Crystal record: CdSn3Se4 (P4/mmm)

The starting structure is a calculated one from the Alexandria database (agm006085603).

Structure relaxed by r2SCAN in our DFT code. Relaxed separately: PBEsol (our DFT code) and the machine-learned potential PET-MAD-S 1.6.

Computing times, on virtual CPUs of a shared Intel Xeon server
Method | k-points | One run
r2SCAN (our DFT code) | 10×10×4 | 1.8 min on 1 CPU
r2SCAN (VASP) | 10×10×4 | not given
PBEsol (our DFT code) | 10×10×4 | 1.8 min on 1 CPU
r2SCAN+SOC (our DFT code) | 10×10×4 | 72 s on 4 CPUs
HSE06 (our DFT code) | 10×10×4 | 52 s on 16 CPUs
PET-MAD-S 1.6 | n/a | under 1 s on 1 CPU
One run is the wall time to compute the 8-atom cell from scratch, at fixed geometry with those k-points, plus any analysis of its bands, orbitals and charges, which differs between methods.

The density of states is a broadened average over interpolated bands, and can be 20% or more from the value at the Fermi level itself.

Property | Method and value
Formation energy (eV/atom) | r2SCAN gives −0.458, PBEsol gives −0.442, PET-MAD-S 1.6 gives −0.466
Volume per atom (Å³) | r2SCAN gives 26.25, PBEsol gives 25.35, PET-MAD-S 1.6 gives 26.27
Bulk modulus (GPa) | PBEsol gives 58, PET-MAD-S 1.6 gives 53
Density of states at E_F (states/eV per atom) | r2SCAN gives 0.07, PBEsol gives 0.12
Shear modulus (GPa) | PBEsol gives 28, PET-MAD-S 1.6 gives 24

It has no band gap in r2SCAN. It has none in HSE06 either.

At 0 K, PBEsol finds no imaginary vibration at the zone centre, though PET-MAD-S 1.6 finds it unstable, with imaginary vibration at the zone centre (down to 30i cm⁻¹).

The crystal is tetragonal (P4/mmm). Its primitive cell in JSON:
{"lattice_angstrom": [[4.2151, 0.0, 0.0], [0.0, 4.2151, 0.0], [0.0, 0.0, 11.8189]], "species": ["Se", "Se", "Se", "Se", "Cd", "Sn", "Sn", "Sn"], "fractional": [[0.5, 0.5, 0.0], [0.5, 0.5, 0.5], [0.0, 0.0, 0.2394], [0.0, 0.0, 0.7606], [0.0, 0.0, 0.0], [0.0, 0.0, 0.5], [0.5, 0.5, 0.2437], [0.5, 0.5, 0.7563]]}